Relaxed structures: In3GaTe4

Biaxial strain was applied to In3GaTe4 in the (0001) plane. Positive strain is tensile. The atoms and the rest of the lattice relaxed, so that the only stress is the imposed one.

In3GaTe4 (P3m1), -1% biaxial strain in the (0001) plane, relaxed in PBE+D3(BJ) (VASP):
{"group": "P3m1", "cell": {"a": 4.208, "c": 17.479}, "sites": [["Ga", "1b", "1/3", "2/3", 0.8293], ["In", "1b", "1/3", "2/3", 0.6794], ["In", "1c", "2/3", "1/3", 0.1694], ["In", "1c", "2/3", "1/3", 0.3285], ["Te", "1b", "1/3", "2/3", 0.0855], ["Te", "1b", "1/3", "2/3", 0.4122], ["Te", "1c", "2/3", "1/3", 0.5958], ["Te", "1c", "2/3", "1/3", 0.8998]]}

In3GaTe4 (P3m1), +1% biaxial strain in the (0001) plane, relaxed in PBE+D3(BJ) (VASP):
{"group": "P3m1", "cell": {"a": 4.293, "c": 17.259}, "sites": [["Ga", "1b", "1/3", "2/3", 0.8305], ["In", "1b", "1/3", "2/3", 0.6783], ["In", "1c", "2/3", "1/3", 0.1681], ["In", "1c", "2/3", "1/3", 0.3296], ["Te", "1b", "1/3", "2/3", 0.086], ["Te", "1b", "1/3", "2/3", 0.4117], ["Te", "1c", "2/3", "1/3", 0.5965], ["Te", "1c", "2/3", "1/3", 0.8993]]}

In3GaTe4 (P3m1), +2% biaxial strain in the (0001) plane, relaxed in PBE+D3(BJ) (VASP):
{"group": "P3m1", "cell": {"a": 4.335, "c": 17.149}, "sites": [["Ga", "1b", "1/3", "2/3", 0.831], ["In", "1b", "1/3", "2/3", 0.6777], ["In", "1c", "2/3", "1/3", 0.1675], ["In", "1c", "2/3", "1/3", 0.3302], ["Te", "1b", "1/3", "2/3", 0.0863], ["Te", "1b", "1/3", "2/3", 0.4114], ["Te", "1c", "2/3", "1/3", 0.5968], ["Te", "1c", "2/3", "1/3", 0.8991]]}

In3GaTe4 (P3m1), +2% biaxial strain in the (0001) plane, other dimensions held, relaxed in PBE+D3(BJ) (VASP):
{"group": "P3m1", "cell": {"a": 4.335, "c": 17.378}, "sites": [["Ga", "1b", "1/3", "2/3", 0.8301], ["In", "1b", "1/3", "2/3", 0.6784], ["In", "1c", "2/3", "1/3", 0.1683], ["In", "1c", "2/3", "1/3", 0.3294], ["Te", "1b", "1/3", "2/3", 0.0879], ["Te", "1b", "1/3", "2/3", 0.4099], ["Te", "1c", "2/3", "1/3", 0.5983], ["Te", "1c", "2/3", "1/3", 0.8977]]}
